Relaxed structures: Mn5Ni

The amount of Al in Mn5Ni was varied, by putting it in place of one Ni atom in cells of 36 and 24 atoms. In each cell the atoms and the lattice relaxed.

Mn5Ni (P-62m), relaxed in HSE12s:
{"group": "P-62m", "cell": {"a": 4.256, "c": 3.837}, "sites": [["Mn", "2c", "1/3", "2/3", 0], ["Mn", "3g", 0, 0.3393, 0.5], ["Ni", "1a", 0, 0, 0]]}

Al substituting for Ni in Mn5Ni (P-62m), 16.7% Al, relaxed in r2SCAN:
{"group": "P-6m2", "cell": {"a": 7.403, "c": 7.927}, "sites": [["Al", "1a", 0, 0, 0], ["Mn", "6l", 0, 0.3419, 0], ["Mn", "6m", 0.0025, 0.3345, 0.5], ["Mn", "6n", 0.2224, 0.4447, 0.2468], ["Mn", "6n", 0.2249, 0.1125, 0.2592], ["Mn", "6n", 0.5553, 0.1105, 0.2516], ["Ni", "1b", 0, 0, 0.5], ["Ni", "1c", "1/3", "2/3", 0], ["Ni", "1d", "1/3", "2/3", 0.5], ["Ni", "1e", "2/3", "1/3", 0], ["Ni", "1f", "2/3", "1/3", 0.5]]}

Al substituting for Ni in Mn5Ni (P-62m), 16.7% Al, relaxed in PBEsol:
{"group": "P-6m2", "cell": {"a": 7.384, "c": 7.9}, "sites": [["Al", "1a", 0, 0, 0], ["Mn", "6l", 0.0001, 0.3405, 0], ["Mn", "6m", 0.0017, 0.3346, 0.5], ["Mn", "6n", 0.2224, 0.4448, 0.248], ["Mn", "6n", 0.2246, 0.1123, 0.2585], ["Mn", "6n", 0.5553, 0.1105, 0.2512], ["Ni", "1b", 0, 0, 0.5], ["Ni", "1c", "1/3", "2/3", 0], ["Ni", "1d", "1/3", "2/3", 0.5], ["Ni", "1e", "2/3", "1/3", 0], ["Ni", "1f", "2/3", "1/3", 0.5]]}

Al substituting for Ni in Mn5Ni (P-62m), 16.7% Al, relaxed in r2SCAN+rVV10:
{"group": "P-6m2", "cell": {"a": 7.383, "c": 7.906}, "sites": [["Al", "1a", 0, 0, 0], ["Mn", "6l", 0, 0.3418, 0], ["Mn", "6m", 0.0025, 0.3345, 0.5], ["Mn", "6n", 0.2224, 0.4449, 0.2469], ["Mn", "6n", 0.2247, 0.1123, 0.2591], ["Mn", "6n", 0.5553, 0.1107, 0.2516], ["Ni", "1b", 0, 0, 0.5], ["Ni", "1c", "1/3", "2/3", 0], ["Ni", "1d", "1/3", "2/3", 0.5], ["Ni", "1e", "2/3", "1/3", 0], ["Ni", "1f", "2/3", "1/3", 0.5]]}

Al substituting for Ni in Mn5Ni (P-62m), 16.7% Al, relaxed in HSE06:
{"group": "P-6m2", "cell": {"a": 7.358, "c": 7.859}, "sites": [["Al", "1a", 0, 0, 0], ["Mn", "6l", 0.0009, 0.3469, 0], ["Mn", "6m", 0.007, 0.3373, 0.5], ["Mn", "6n", 0.224, 0.4479, 0.2422], ["Mn", "6n", 0.2271, 0.1135, 0.2643], ["Mn", "6n", 0.5538, 0.1076, 0.2524], ["Ni", "1b", 0, 0, 0.5], ["Ni", "1c", "1/3", "2/3", 0], ["Ni", "1d", "1/3", "2/3", 0.5], ["Ni", "1e", "2/3", "1/3", 0], ["Ni", "1f", "2/3", "1/3", 0.5]]}

Al substituting for Ni in Mn5Ni (P-62m), 16.7% Al, relaxed in HSE12s (doubtful: the cells may differ in a second way, such as a distortion that only some of them made, so their differences needn't come from the stated change):
{"group": "P-6m2", "cell": {"a": 7.42, "c": 7.878}, "sites": [["Al", "1a", 0, 0, 0], ["Mn", "6l", 0.0035, 0.3509, 0], ["Mn", "6m", 0.0141, 0.3316, 0.5], ["Mn", "6n", 0.2244, 0.4489, 0.233], ["Mn", "6n", 0.2562, 0.1281, 0.2632], ["Mn", "6n", 0.5464, 0.0928, 0.261], ["Ni", "1b", 0, 0, 0.5], ["Ni", "1c", "1/3", "2/3", 0], ["Ni", "1d", "1/3", "2/3", 0.5], ["Ni", "1e", "2/3", "1/3", 0], ["Ni", "1f", "2/3", "1/3", 0.5]]}

Al substituting for Ni in Mn5Ni (P-62m), 25% Al, relaxed in r2SCAN:
{"group": "Fmm2", "cell": {"a": 7.962, "b": 14.787, "c": 8.563}, "sites": [["Al", "4a", 0, 0, 0.9997], ["Mn", "8b", 0.25, 0.25, 0.0837], ["Mn", "8c", 0, 0.0835, 0.7435], ["Mn", "8c", 0, 0.0866, 0.2557], ["Mn", "8c", 0, 0.1673, 0.4965], ["Mn", "8c", 0, 0.1707, 0.0001], ["Mn", "8d", 0.2362, 0, 0.3316], ["Mn", "16e", 0.2413, 0.0842, 0.5845], ["Mn", "16e", 0.2457, 0.1669, 0.8354], ["Ni", "4a", 0, 0, 0.5], ["Ni", "8c", 0, 0.2499, 0.7493]]}

Al substituting for Ni in Mn5Ni (P-62m), 25% Al, relaxed in PBEsol:
{"group": "Fmm2", "cell": {"a": 7.927, "b": 14.765, "c": 8.537}, "sites": [["Al", "4a", 0, 0, 0.9998], ["Mn", "8b", 0.25, 0.25, 0.0831], ["Mn", "8c", 0, 0.084, 0.745], ["Mn", "8c", 0, 0.086, 0.2548], ["Mn", "8c", 0, 0.1672, 0.4977], ["Mn", "8c", 0, 0.1701, 0.0001], ["Mn", "8d", 0.2383, 0, 0.3319], ["Mn", "16e", 0.2421, 0.0843, 0.5842], ["Mn", "16e", 0.2467, 0.1668, 0.8347], ["Ni", "4a", 0, 0, 0.5002], ["Ni", "8c", 0, 0.2499, 0.2496]]}

Al substituting for Ni in Mn5Ni (P-62m), 25% Al, relaxed in r2SCAN+rVV10:
{"group": "Fmm2", "cell": {"a": 7.939, "b": 14.753, "c": 8.54}, "sites": [["Al", "4a", 0, 0, 0.9997], ["Mn", "8b", 0.25, 0.25, 0.0836], ["Mn", "8c", 0, 0.0836, 0.7436], ["Mn", "8c", 0, 0.0866, 0.2557], ["Mn", "8c", 0, 0.1673, 0.4968], ["Mn", "8c", 0, 0.1707, 0.0002], ["Mn", "8d", 0.2365, 0, 0.3316], ["Mn", "16e", 0.2414, 0.0842, 0.5844], ["Mn", "16e", 0.2458, 0.1669, 0.8352], ["Ni", "4a", 0, 0, 0.5001], ["Ni", "8c", 0, 0.2499, 0.7493]]}

Al substituting for Ni in Mn5Ni (P-62m), 25% Al, relaxed in HSE06:
{"group": "Fmm2", "cell": {"a": 7.93, "b": 14.662, "c": 8.497}, "sites": [["Al", "4a", 0, 0, 0.9985], ["Mn", "8b", 0.25, 0.25, 0.084], ["Mn", "8c", 0, 0.0827, 0.7376], ["Mn", "8c", 0, 0.0888, 0.2578], ["Mn", "8c", 0, 0.1689, 0.4943], ["Mn", "8c", 0, 0.1728, 0.0005], ["Mn", "8d", 0.2291, 0, 0.3279], ["Mn", "16e", 0.2384, 0.0839, 0.5865], ["Mn", "16e", 0.2438, 0.1676, 0.8387], ["Ni", "4a", 0, 0, 0.4987], ["Ni", "8c", 0, 0.249, 0.7488]]}
